Relaxed structures: MoSnS4

In MoSnS4, every Sn atom was replaced by Zr, Nb or Hf. Each began in the structure of MoSnS4, and the atoms and the lattice relaxed within its symmetry.

MoZrS4 (Cmmm), unstable to distortion according to a learned potential, relaxed in PBEsol (VASP):
{"group": "Cmmm", "cell": {"a": 8.466, "b": 8.552, "c": 3.358}, "sites": [["Mo", "2c", 0, 0.5, 0.5], ["S", "4h", 0.2151, 0, 0.5], ["S", "4i", 0, 0.3035, 0], ["Zr", "2a", 0, 0, 0]]}

MoNbS4 (Cmmm), unstable to distortion according to a learned potential, relaxed in PBEsol (VASP):
{"group": "Cmmm", "cell": {"a": 8.341, "b": 8.395, "c": 3.223}, "sites": [["Mo", "2c", 0, 0.5, 0.5], ["Nb", "2a", 0, 0, 0], ["S", "4h", 0.2144, 0, 0.5], ["S", "4i", 0, 0.2928, 0]]}

MoHfS4 (Cmmm), unstable to distortion according to a learned potential, relaxed in PBEsol (VASP):
{"group": "Cmmm", "cell": {"a": 8.403, "b": 8.481, "c": 3.362}, "sites": [["Hf", "2a", 0, 0, 0], ["Mo", "2c", 0, 0.5, 0.5], ["S", "4h", 0.2123, 0, 0.5], ["S", "4i", 0, 0.3018, 0]]}
